Relaxed structures: Lu2S3

Films of Lu2S3 with (0001) faces were cut to different thicknesses. Each has the bulk's composition, and bare surfaces. The in-plane lattice was held at the bulk's, and all atoms relaxed.

Lu2S3 (R-3c), relaxed in PBEsol (VASP):
{"group": "R-3c", "cell": {"a": 6.668, "c": 18.015}, "sites": [["Lu", "12c", 0, 0, 0.1512], ["S", "18e", 0, 0.304, 0.25]]}

The (0001) surface of Lu2S3 (R-3c), 6.0 Å film, relaxed in PBEsol (VASP):
10
Lattice="6.6684 0 0 -3.3342 5.775 0 0 0 18.4464" pbc="T T F"
Lu 3.334 1.925 7.272
S 0.903 1.925 7.644
S -2.118 4.031 7.644
S 1.216 5.594 7.644
Lu 0 0 9.223
Lu 0 3.85 9.223
S -0.903 1.925 10.803
S 2.118 4.031 10.803
S -1.216 5.594 10.803
Lu 3.334 1.925 11.175

The (0001) surface of Lu2S3 (R-3c), 9.0 Å film, relaxed in PBEsol (VASP):
15
Lattice="6.6684 0 0 -3.3342 5.775 0 0 0 21.4489" pbc="T T F"
S 4.446 0 7.698
S 1.111 1.925 7.698
S -2.223 3.85 7.698
Lu 0 0 8.933
Lu 3.334 1.925 8.933
Lu 0 3.85 8.933
S 2.223 0 10.724
S -1.111 1.925 10.724
S 2.223 3.85 10.724
Lu 0 0 12.516
Lu 3.334 1.925 12.516
Lu 0 3.85 12.516
S 4.446 0 13.75
S 1.111 1.925 13.75
S -2.223 3.85 13.75

The (0001) surface of Lu2S3 (R-3c), 12.0 Å film, relaxed in PBEsol (VASP):
20
Lattice="6.6684 0 0 -3.3342 5.775 0 0 0 24.4514" pbc="T T F"
S 4.558 0 7.641
S 1.055 1.828 7.641
S -2.279 3.947 7.641
Lu 3.334 1.925 8.755
Lu 0 3.85 8.755
Lu 0 0 9.098
S 2.388 0 10.621
S -1.194 2.068 10.621
S 2.14 3.707 10.621
Lu 3.334 1.925 12.226
Lu 0 3.85 12.226
S 4.28 0 13.83
S 1.194 2.068 13.83
S -2.14 3.707 13.83
Lu 0 0 15.353
Lu 3.334 1.925 15.697
Lu 0 3.85 15.697
S 2.11 0 16.81
S -1.055 1.828 16.81
S 2.279 3.947 16.81
